Relaxed structures: RuAg2Zn5

In RuAg2Zn5, one Zn atom in 20 (next to 4 Ru and 8 Zn) was replaced by Mg, Cu or Ga. All runs used one cell of 32 atoms, in which the atoms and the lattice relaxed.

RuAg2Zn5 (C2/m), relaxed in r2SCAN:
{"group": "C2/m", "cell": {"a": 5.503, "b": 5.5, "c": 8.142, "beta": 109.7}, "sites": [["Ag", "4i", 0.2417, 0, 0.4833], ["Ru", "2a", 0, 0, 0], ["Zn", "2b", 0, 0.5, 0], ["Zn", "8j", 0.1326, 0.25, 0.7651]]}

RuAg2Zn5 (C2/m), relaxed in PBEsol:
{"group": "C2/m", "cell": {"a": 5.458, "b": 5.455, "c": 8.114, "beta": 109.6}, "sites": [["Ag", "4i", 0.2421, 0, 0.4841], ["Ru", "2a", 0, 0, 0], ["Zn", "2b", 0, 0.5, 0], ["Zn", "8j", 0.1317, 0.2501, 0.7633]]}

RuAg2Zn5 (C2/m), relaxed in HSE03:
{"group": "C2/m", "cell": {"a": 5.564, "b": 5.561, "c": 8.202, "beta": 109.78}, "sites": [["Ag", "4i", 0.2409, 0, 0.4818], ["Ru", "2a", 0, 0, 0], ["Zn", "2b", 0, 0.5, 0], ["Zn", "8j", 0.1336, 0.25, 0.767]]}

RuAg2Zn5 (C2/m), relaxed in HSE06:
{"group": "C2/m", "cell": {"a": 5.554, "b": 5.551, "c": 8.207, "beta": 109.73}, "sites": [["Ag", "4i", 0.2407, 0, 0.4814], ["Ru", "2a", 0, 0, 0], ["Zn", "2b", 0, 0.5, 0], ["Zn", "8j", 0.1336, 0.25, 0.7672]]}

Mg substituting for Zn (next to 4 Ru and 8 Zn) in RuAg2Zn5 (C2/m), 1 in 20, relaxed in r2SCAN:
{"group": "C2/m", "cell": {"a": 11.113, "b": 11.101, "c": 8.078, "beta": 110.16}, "sites": [["Ag", "4i", 0.1272, 0, 0.5097], ["Ag", "4i", 0.1297, 0.5, 0.5177], ["Ag", "8j", 0.1208, 0.2497, 0.4831], ["Mg", "2a", 0, 0, 0], ["Ru", "4g", 0, 0.2558, 0], ["Ru", "4i", 0.2441, 0.5, 0.9988], ["Zn", "2b", 0, 0.5, 0], ["Zn", "4e", 0.25, 0.25, 0], ["Zn", "8j", 0.0648, 0.3752, 0.7622], ["Zn", "8j", 0.0694, 0.1271, 0.7637], ["Zn", "8j", 0.1848, 0.3762, 0.2386], ["Zn", "8j", 0.1866, 0.1282, 0.2352]]}

Mg substituting for Zn (next to 4 Ru and 8 Zn) in RuAg2Zn5 (C2/m), 1 in 20, relaxed in PBEsol:
{"group": "C2/m", "cell": {"a": 11.024, "b": 11.013, "c": 8.052, "beta": 110.06}, "sites": [["Ag", "4i", 0.127, 0, 0.5089], ["Ag", "4i", 0.1295, 0.5, 0.5168], ["Ag", "8j", 0.121, 0.2497, 0.4838], ["Mg", "2a", 0, 0, 0], ["Ru", "4g", 0, 0.2557, 0], ["Ru", "4i", 0.2442, 0.5, 0.9992], ["Zn", "2b", 0, 0.5, 0], ["Zn", "4e", 0.25, 0.25, 0], ["Zn", "8j", 0.0645, 0.3753, 0.7607], ["Zn", "8j", 0.0689, 0.1271, 0.7619], ["Zn", "8j", 0.1851, 0.3762, 0.2403], ["Zn", "8j", 0.187, 0.1281, 0.2369]]}

Mg substituting for Zn (next to 4 Ru and 8 Zn) in RuAg2Zn5 (C2/m), 1 in 20, relaxed in HSE06:
{"group": "C2/m", "cell": {"a": 11.25, "b": 11.239, "c": 8.097, "beta": 110.36}, "sites": [["Ag", "4i", 0.1286, 0, 0.5142], ["Ag", "4i", 0.1302, 0.5, 0.5205], ["Ag", "8j", 0.1201, 0.2499, 0.4805], ["Mg", "2a", 0, 0, 0], ["Ru", "4g", 0, 0.2541, 0], ["Ru", "4i", 0.2457, 0.5, 0.9989], ["Zn", "2b", 0, 0.5, 0], ["Zn", "4e", 0.25, 0.25, 0], ["Zn", "8j", 0.0656, 0.3753, 0.7652], ["Zn", "8j", 0.0692, 0.1268, 0.7651], ["Zn", "8j", 0.1839, 0.376, 0.2355], ["Zn", "8j", 0.1859, 0.1277, 0.2339]]}

Cu substituting for Zn (next to 4 Ru and 8 Zn) in RuAg2Zn5 (C2/m), 1 in 20, relaxed in r2SCAN:
{"group": "C2/m", "cell": {"a": 11.053, "b": 11.044, "c": 8.068, "beta": 110.04}, "sites": [["Ag", "4i", 0.1282, 0, 0.5185], ["Ag", "4i", 0.1317, 0.5, 0.5206], ["Ag", "8j", 0.1204, 0.2485, 0.4815], ["Cu", "2a", 0, 0, 0], ["Ru", "4g", 0, 0.2569, 0], ["Ru", "4i", 0.2426, 0.5, 0.9985], ["Zn", "2b", 0, 0.5, 0], ["Zn", "4e", 0.25, 0.25, 0], ["Zn", "8j", 0.0654, 0.3742, 0.7608], ["Zn", "8j", 0.0661, 0.1222, 0.7744], ["Zn", "8j", 0.1785, 0.1226, 0.2258], ["Zn", "8j", 0.1854, 0.3745, 0.2388]]}

Cu substituting for Zn (next to 4 Ru and 8 Zn) in RuAg2Zn5 (C2/m), 1 in 20, relaxed in PBEsol:
{"group": "C2/m", "cell": {"a": 10.954, "b": 10.945, "c": 8.052, "beta": 109.9}, "sites": [["Ag", "4i", 0.1282, 0, 0.5179], ["Ag", "4i", 0.1313, 0.5, 0.5195], ["Ag", "8j", 0.1206, 0.2487, 0.4823], ["Cu", "2a", 0, 0, 0], ["Ru", "4g", 0, 0.2567, 0], ["Ru", "4i", 0.2429, 0.5, 0.9989], ["Zn", "2b", 0, 0.5, 0], ["Zn", "4e", 0.25, 0.25, 0], ["Zn", "8j", 0.0652, 0.3741, 0.7594], ["Zn", "8j", 0.0655, 0.1224, 0.772], ["Zn", "8j", 0.1792, 0.1226, 0.2281], ["Zn", "8j", 0.1858, 0.3744, 0.2402]]}

Cu substituting for Zn (next to 4 Ru and 8 Zn) in RuAg2Zn5 (C2/m), 1 in 20, relaxed in HSE06:
{"group": "C2/m", "cell": {"a": 11.194, "b": 11.181, "c": 8.09, "beta": 110.25}, "sites": [["Ag", "4i", 0.1286, 0, 0.5205], ["Ag", "4i", 0.1324, 0.5, 0.5228], ["Ag", "8j", 0.1198, 0.2484, 0.4791], ["Cu", "2a", 0, 0, 0], ["Ru", "4g", 0, 0.2567, 0], ["Ru", "4i", 0.2426, 0.5, 0.9983], ["Zn", "2b", 0, 0.5, 0], ["Zn", "4e", 0.25, 0.25, 0], ["Zn", "8j", 0.0658, 0.3742, 0.7626], ["Zn", "8j", 0.0667, 0.1222, 0.7767], ["Zn", "8j", 0.178, 0.1226, 0.2235], ["Zn", "8j", 0.1848, 0.3746, 0.2369]]}

Ga substituting for Zn (next to 4 Ru and 8 Zn) in RuAg2Zn5 (C2/m), 1 in 20, relaxed in r2SCAN:
{"group": "C2/m", "cell": {"a": 10.972, "b": 10.973, "c": 8.199, "beta": 109.53}, "sites": [["Ag", "4i", 0.1268, 0, 0.5129], ["Ag", "4i", 0.1311, 0.5, 0.5176], ["Ag", "8j", 0.1212, 0.2484, 0.4846], ["Ga", "2b", 0, 0.5, 0], ["Ru", "4g", 0, 0.262, 0], ["Ru", "4i", 0.2373, 0.5, 0.9969], ["Zn", "2a", 0, 0, 0], ["Zn", "4e", 0.25, 0.25, 0], ["Zn", "8j", 0.0655, 0.3723, 0.7554], ["Zn", "8j", 0.0674, 0.1238, 0.7716], ["Zn", "8j", 0.1808, 0.1245, 0.2287], ["Zn", "8j", 0.1886, 0.3734, 0.2438]]}

Ga substituting for Zn (next to 4 Ru and 8 Zn) in RuAg2Zn5 (C2/m), 1 in 20, relaxed in PBEsol:
{"group": "C2/m", "cell": {"a": 10.897, "b": 10.897, "c": 8.155, "beta": 109.51}, "sites": [["Ag", "4i", 0.1269, 0, 0.5129], ["Ag", "4i", 0.1306, 0.5, 0.5165], ["Ag", "8j", 0.1212, 0.2486, 0.4849], ["Ga", "2b", 0, 0.5, 0], ["Ru", "4g", 0, 0.2606, 0], ["Ru", "4i", 0.2389, 0.5, 0.9975], ["Zn", "2a", 0, 0, 0], ["Zn", "4e", 0.25, 0.25, 0], ["Zn", "8j", 0.0653, 0.3726, 0.7547], ["Zn", "8j", 0.0668, 0.124, 0.769], ["Zn", "8j", 0.1817, 0.1245, 0.2313], ["Zn", "8j", 0.1886, 0.3735, 0.2446]]}

Ga substituting for Zn (next to 4 Ru and 8 Zn) in RuAg2Zn5 (C2/m), 1 in 20, relaxed in HSE03:
{"group": "C2/m", "cell": {"a": 11.092, "b": 11.091, "c": 8.252, "beta": 109.62}, "sites": [["Ag", "4i", 0.1272, 0.5, 0.5144], ["Ag", "4i", 0.1314, 0, 0.519], ["Ag", "8j", 0.121, 0.2515, 0.484], ["Ga", "2a", 0, 0, 0], ["Ru", "4g", 0, 0.2382, 0], ["Ru", "4i", 0.2374, 0, 0.9969], ["Zn", "2b", 0, 0.5, 0], ["Zn", "4e", 0.25, 0.25, 0], ["Zn", "8j", 0.0656, 0.1274, 0.7572], ["Zn", "8j", 0.0678, 0.376, 0.7729], ["Zn", "8j", 0.1806, 0.3754, 0.2274], ["Zn", "8j", 0.1876, 0.1263, 0.242]]}

Ga substituting for Zn (next to 4 Ru and 8 Zn) in RuAg2Zn5 (C2/m), 1 in 20, relaxed in HSE06:
{"group": "C2/m", "cell": {"a": 11.078, "b": 11.077, "c": 8.248, "beta": 109.59}, "sites": [["Ag", "4i", 0.1273, 0.5, 0.5148], ["Ag", "4i", 0.1314, 0, 0.5192], ["Ag", "8j", 0.121, 0.2515, 0.4839], ["Ga", "2a", 0, 0, 0], ["Ru", "4g", 0, 0.2385, 0], ["Ru", "4i", 0.2376, 0, 0.9968], ["Zn", "2b", 0, 0.5, 0], ["Zn", "4e", 0.25, 0.25, 0], ["Zn", "8j", 0.0656, 0.1274, 0.7574], ["Zn", "8j", 0.0678, 0.376, 0.7728], ["Zn", "8j", 0.1806, 0.3754, 0.2275], ["Zn", "8j", 0.1876, 0.1264, 0.2418]]}
